Relaxed structures from a DFT study of Rh on W's site in WSe2 (P63/mmc)

They can include metastable forms and reference structures, such as a clean host or a free molecule. Learned potentials proposed many of the starting structures, and made any amorphous part.

A periodic cell (RhSe36W17, net moment 1 μB), relaxed in HSE06:
54
Lattice="9.9001 0 0 4.95 8.5737 0 0 0 13.1509" pbc="T T T"
Se 1.766 0.895 1.614
Se 4.98 0.929 1.603
Se 6.529 3.863 1.608
Se 8.284 6.651 1.608
Se 11.534 6.681 1.577
Se 8.278 1.027 1.743
Se 3.267 3.811 1.654
Se 4.942 6.719 1.651
Se 9.867 3.699 1.76
Rh 10.095 1.725 3.288
W 3.357 1.872 3.288
W 6.492 1.996 3.288
W 4.916 4.789 3.287
W 8.119 4.785 3.287
W 11.537 4.849 3.288
W 6.672 7.597 3.287
W 9.926 7.598 3.287
W 13.13 7.59 3.287
Se 8.279 1.027 4.831
Se 9.867 3.697 4.812
Se 3.267 3.811 4.921
Se 4.942 6.719 4.923
Se 1.766 0.895 4.961
Se 4.979 0.927 4.972
Se 6.529 3.863 4.968
Se 8.285 6.651 4.966
Se 11.535 6.681 4.997
Se 3.296 1.906 8.213
Se 6.596 1.907 8.212
Se 9.896 1.904 8.211
Se 4.942 4.765 8.211
Se 8.245 4.761 8.211
Se 11.543 4.761 8.21
Se 6.595 7.619 8.213
Se 9.896 7.622 8.214
Se 13.194 7.624 8.21
W 1.652 0.961 9.862
W 4.954 0.962 9.863
W 8.254 0.963 9.862
W 3.3 3.821 9.863
W 6.601 3.822 9.863
W 9.902 3.816 9.862
W 4.95 6.679 9.862
W 8.253 6.675 9.862
W 11.552 6.676 9.862
Se 3.296 1.906 11.512
Se 6.597 1.907 11.513
Se 9.896 1.904 11.514
Se 4.941 4.765 11.513
Se 8.246 4.761 11.514
Se 11.542 4.761 11.514
Se 6.595 7.62 11.512
Se 9.896 7.62 11.511
Se 13.194 7.623 11.514

A periodic cell (RhSe36W17, net moment 1 μB), relaxed in DD-RSH-CAM:
54
Lattice="9.9001 0 0 4.95 8.5737 0 0 0 13.1509" pbc="T T T"
Se 1.763 0.898 1.615
Se 4.979 0.928 1.598
Se 6.532 3.861 1.607
Se 4.943 6.718 1.648
Se 8.284 6.652 1.604
Se 11.534 6.68 1.575
Se 8.279 1.027 1.741
Se 3.268 3.812 1.65
Se 9.867 3.701 1.755
Rh 10.09 1.733 3.288
W 3.36 1.874 3.288
W 6.49 1.992 3.288
W 4.917 4.789 3.287
W 8.121 4.787 3.287
W 11.538 4.847 3.288
W 6.671 7.595 3.287
W 9.925 7.598 3.287
W 13.132 7.588 3.287
Se 8.28 1.027 4.833
Se 9.868 3.7 4.816
Se 3.268 3.812 4.924
Se 4.943 6.718 4.927
Se 1.763 0.898 4.96
Se 4.978 0.926 4.977
Se 6.532 3.861 4.969
Se 8.284 6.653 4.97
Se 11.535 6.681 4.999
Se 3.296 1.906 8.21
Se 6.596 1.907 8.21
Se 9.896 1.904 8.208
Se 4.941 4.765 8.209
Se 8.245 4.761 8.209
Se 11.543 4.761 8.208
Se 6.594 7.619 8.21
Se 9.896 7.622 8.211
Se 13.194 7.623 8.208
W 1.652 0.961 9.862
W 4.954 0.962 9.863
W 8.254 0.962 9.862
W 3.3 3.821 9.863
W 6.601 3.822 9.863
W 9.902 3.816 9.862
W 4.95 6.679 9.862
W 8.253 6.675 9.862
W 11.553 6.676 9.862
Se 3.296 1.905 11.515
Se 6.597 1.906 11.515
Se 9.896 1.903 11.516
Se 4.941 4.765 11.516
Se 8.245 4.76 11.516
Se 11.542 4.761 11.517
Se 6.594 7.619 11.515
Se 9.896 7.62 11.513
Se 13.194 7.623 11.516
